Relaxed structures: WSi2

The amount of Sb in WSi2 was varied, by putting it in place of one Si atom in cells of 27 and 9 atoms. In each cell the atoms and the lattice relaxed.

Sb substituting for Si in WSi2 (P6222), 5.56% Sb, relaxed in PBE (VASP):
27
Lattice="6.9909 4.0461 0.016 -6.9823 4.0312 0 4.6654 0.0183 6.7257" pbc="T T T"
Si 2.407 5.406 1.029
Si -0.001 1.31 1.108
Si -2.303 2.71 1.138
Si 2.324 2.738 1.137
W -4.662 4.017 1.138
W -0.043 4.031 1.056
W 4.665 4.063 1.132
Si -2.334 5.348 1.127
Si 0.002 6.762 1.119
W 1.163 1.964 3.346
W 5.785 2.057 3.371
Si 3.564 3.34 3.371
Si -1.239 3.367 3.355
Si 8.12 3.454 3.387
Si -3.469 4.698 3.368
Sb 1.203 4.702 3.371
Si 5.853 4.72 3.374
W 3.555 6.106 3.396
W 3.488 2.024 5.609
Si 5.858 3.411 5.615
Si -1.182 4.713 5.623
Si 3.465 4.714 5.604
Si 8.158 4.704 5.604
W 5.846 6.094 5.603
Si 3.539 7.441 5.633
Si 1.196 3.308 5.712
W 1.161 6.117 5.686

Sb substituting for Si in WSi2 (P6222), 16.7% Sb, relaxed in PBE (VASP):
9
Lattice="-2.3868 -4.1341 -0.0407 4.7614 0.0071 0.0203 0.0297 0.0514 6.8265" pbc="T T T"
Si 2.438 -2.741 1.003
Si 0.014 -1.325 1.145
W 2.307 -0.003 1.088
Sb 1.229 -3.432 3.393
W -1.165 -2.049 3.393
Si 1.202 -0.66 3.413
Si -1.203 -3.433 5.641
W 1.186 -1.945 5.738
Si 3.623 -0.69 5.823
